Relaxed structures: CaSb4

In CaSb4, every Ca atom was replaced by Mg, Sr or Ba. Each began in the structure of CaSb4, and the atoms and the lattice relaxed within its symmetry.

CaSb4 (P21/c), relaxed in PBEsol (VASP):
{"group": "P2_1/c", "cell": {"a": 5.831, "b": 6.364, "c": 9.516, "beta": 98.63}, "sites": [["Ca", "2a", 0, 0, 0], ["Sb", "4e", 0.213, 0.7158, 0.2528], ["Sb", "4e", 0.3753, 0.115, 0.5947]]}

CaSb4 (P21/c), relaxed in LDA (SIESTA) (doubtful: it relaxed to a cell whose proportions differ from the given one's by over 8%):
{"group": "P2_1/c", "cell": {"a": 5.411, "b": 6.572, "c": 9.538, "beta": 101.0}, "sites": [["Ca", "2a", 0, 0, 0], ["Sb", "4e", 0.1896, 0.7069, 0.2473], ["Sb", "4e", 0.367, 0.113, 0.5919]]}

SrSb4 (P21/c), relaxed in r2SCAN (VASP):
{"group": "P2_1/c", "cell": {"a": 6.482, "b": 6.394, "c": 9.74, "beta": 97.5}, "sites": [["Sb", "4e", 0.2489, 0.7165, 0.2565], ["Sb", "4e", 0.3875, 0.111, 0.5967], ["Sr", "2a", 0, 0, 0]]}

BaSb4 (P21/c), held on the lattice of CaSb4, relaxed in PBEsol (VASP):
{"group": "P2_1/c", "cell": {"a": 5.845, "b": 6.351, "c": 9.517, "beta": 98.52}, "sites": [["Ba", "2a", 0, 0, 0], ["Sb", "4e", 0.2732, 0.7178, 0.7889], ["Sb", "4e", 0.3064, 0.0419, 0.5865]]}
